Relaxed structures: Ti4VPd3

One point defect at a time was put into Ti4VPd3: Ti vacancy (next to 8 Pd and 4 Ti); Pd vacancy (site 2 of 2). The perfect cell has 32 atoms. Its lattice was held, and the atoms relaxed.

Ti4VPd3 (P4/mmm), relaxed in PBEsol:
{"group": "P4/mmm", "cell": {"a": 2.873, "c": 14.511}, "sites": [["Pd", "1d", 0.5, 0.5, 0.5], ["Pd", "2h", 0.5, 0.5, 0.2428], ["Ti", "2g", 0, 0, 0.1169], ["Ti", "2g", 0, 0, 0.3721], ["V", "1c", 0.5, 0.5, 0]]}

A neutral Ti vacancy (next to 8 Pd and 4 Ti) in Ti4VPd3 (P4/mmm), 32-atom cell, spin-polarized, relaxed in PBEsol:
{"group": "I4mm", "cell": {"a": 5.746, "c": 29.021}, "sites": [["Pd", "8c", 0.2458, 0.2458, 0.2467], ["Pd", "8c", 0.2464, 0.2464, 0.1255], ["Pd", "8c", 0.2485, 0.2485, 0.877], ["Ti", "2a", 0, 0, 0.0591], ["Ti", "2a", 0, 0, 0.3132], ["Ti", "2a", 0, 0, 0.4398], ["Ti", "2a", 0, 0, 0.5633], ["Ti", "2a", 0, 0, 0.6863], ["Ti", "2a", 0, 0, 0.8096], ["Ti", "2a", 0, 0, 0.9421], ["Ti", "4b", 0, 0.5, 0.0603], ["Ti", "4b", 0, 0.5, 0.1864], ["Ti", "4b", 0, 0.5, 0.3127], ["Ti", "4b", 0, 0.5, 0.4412], ["V", "8c", 0.2468, 0.2468, 0.5008]]}

A neutral Pd vacancy (site 2 of 2) in Ti4VPd3 (P4/mmm), 32-atom cell, spin-polarized, relaxed in PBEsol:
{"group": "I4mm", "cell": {"a": 5.746, "c": 29.021}, "sites": [["Pd", "2a", 0, 0, 0.1294], ["Pd", "2a", 0, 0, 0.4959], ["Pd", "2a", 0, 0, 0.6279], ["Pd", "2a", 0, 0, 0.87], ["Pd", "2a", 0, 0, 0.9982], ["Pd", "4b", 0, 0.5, 0.0002], ["Pd", "4b", 0, 0.5, 0.1284], ["Pd", "4b", 0, 0.5, 0.3716], ["Ti", "8c", 0.244, 0.244, 0.3103], ["Ti", "8c", 0.248, 0.248, 0.6922], ["Ti", "8c", 0.2493, 0.2493, 0.5634], ["Ti", "8c", 0.2499, 0.2499, 0.4346], ["V", "2a", 0, 0, 0.2497], ["V", "2a", 0, 0, 0.7529], ["V", "4b", 0, 0.5, 0.2514]]}
